Trigonal GeMoCSn from first principles

This crystal was built from GeSiCSn (P3m1; itself made from SiGe by substitution) by replacing Si by Mo.

We optimised the atoms and lattice with plane-wave PBE in GPAW, keeping the symmetry. We then ran r2SCAN (VASP) on the result. For comparison we relaxed it with the machine-learned potential SevenNet-l3i5 and PBEsol (VASP).

Computing times, on virtual CPUs of a shared server
Method | k-points | One run
PBE (GPAW) | 12×12×7 | 69 s on 2 CPUs
PBEsol (VASP) | 12×12×7 | not given
r2SCAN (VASP) | 12×12×7 | not given
SevenNet-l3i5 | n/a | under 1 s on 1 CPU
One run is the wall time to compute the 4-atom cell from scratch, at fixed geometry with those k-points, plus any analysis of its bands, orbitals and charges, which differs between methods.

The cell's proportions changed by 23% as it relaxed. A machine-learned potential finds that this structure, once disturbed, distorts and gains at least 125 meV per atom. The density of states is a broadened average over interpolated bands, and can be 20% or more from the value at the Fermi level itself. The formation energy's elemental references include diamond-cubic C. The Fermi velocity is from interpolated bands, which at times puts it 10 to 20% too low.

{"space_group": "P3m1 (No. 156)", "abc_angstrom": [3.478, 3.478, 7.13], "angles": [90, 90, 120], "sites": [["C", "1a", 0, 0, 0.4777], ["Mo", "1a", 0, 0, 0.1975], ["Ge", "1b", 0.3333, 0.6667, 0.9811], ["Sn", "1b", 0.3333, 0.6667, 0.5937]]}

Property | Method and value
Formation energy (eV/atom) | PBE gives 0.748, SevenNet-l3i5 gives 0.712, PBEsol gives 0.770
Volume per atom (Å³) | PBE gives 18.68, SevenNet-l3i5 gives 18.72, PBEsol gives 17.98
Density of states at E_F (states/eV per atom) | PBE gives 0.36, r2SCAN gives 0.32, PBEsol gives 0.36
Mean Fermi velocity (10⁵ m/s) | PBE gives 4.0, r2SCAN gives 4.5, PBEsol gives 4.1

It has no band gap in PBE, and the states at the Fermi level are mainly Mo d.

At 0 K, SevenNet-l3i5 finds almost no stiffness against one strain. In PBE it is unstable against its elements.